Na2InSbI5Br (P1)

Na2InSbI5Br was modelled from Na2InBiI6 (R3) by replacing Bi by Sb, then replacing 16.7% of the I by Br in an ordered pattern.

Structure relaxed by r2SCAN in our DFT code. Also run on that structure: G0W0@r2SCAN (VASP). Relaxed separately: PBEsol (our DFT code).

Computing times, on virtual CPUs of a shared AMD EPYC server
Method | k-points | One run
r2SCAN (our DFT code) | 4×4×4 | 4 min on 1 CPU
PBEsol (our DFT code) | 4×4×4 | 2.4 min on 1 CPU
MS2 (GPAW) | 4×4×4 | not given
HSE06 (our DFT code) | 2×2×2 | 75 s on 1 CPU
DSH (our DFT code) | 2×2×2 | 2.1 min on 1 CPU
G0W0@r2SCAN (VASP) | 2×2×2 | not given
evGW0@PBEsol (VASP) | 2×2×2 | not given
One run is the wall time to compute the 10-atom cell from scratch, at fixed geometry with those k-points, plus any analysis of its bands, orbitals and charges, which differs between methods. One run of DSH (our DFT code) leaves out the run for its permittivity.

The G0W0@r2SCAN gap is rough, as its basis and k-mesh aren't fully converged. Spin-orbit coupling is left out of the properties listed below, though the crystal holds I and Sb. The formation energy's elemental references include the Br2 molecule and the I2 molecule.

The crystal is triclinic (P1). Its primitive cell in extended XYZ format, in Å:
10
Lattice="3.929 2.1562 7.2959 -4.1025 2.1862 7.3813 -0.0607 -4.5813 7.4147" pbc="T T T"
Na 3.786 -2.404 14.589
Na 0.116 -0.119 11.452
In -0.224 -0.104 18.089
Br 2.694 -0.137 12.914
I -1.498 -2.517 12.888
I -1.662 2.187 12.743
I -2.499 0.008 8.95
I 1.215 1.881 9.006
I 0.976 -2.218 9.058
Sb -0.118 -0.108 7.18

At 0 K, r2SCAN finds no imaginary vibration at the zone centre. Its r2SCAN energy of mixing from Na2InSbI6 and Na2InSbBr6 in the R3 structure is +5 meV/atom.

Property | r2SCAN | G0W0@r2SCAN | PBEsol
Band gap (eV) | 1.43 | 2.28 | 1.01
Formation energy (eV/atom) | −1.009 | n/a | −0.920
Volume per atom (Å³) | 39.93 | n/a | 38.44
Bulk modulus (GPa) | n/a | n/a | 15

In r2SCAN the gap is nearly direct; the valence edge is mainly I p and In s; the conduction edge is mainly Sb p and I p. The self-consistent evGW0@PBEsol in the program VASP gives a band gap of 2.22 eV. Local-orbital LDA in the program SIESTA disagrees on the volume per atom, giving 35.24 Å³.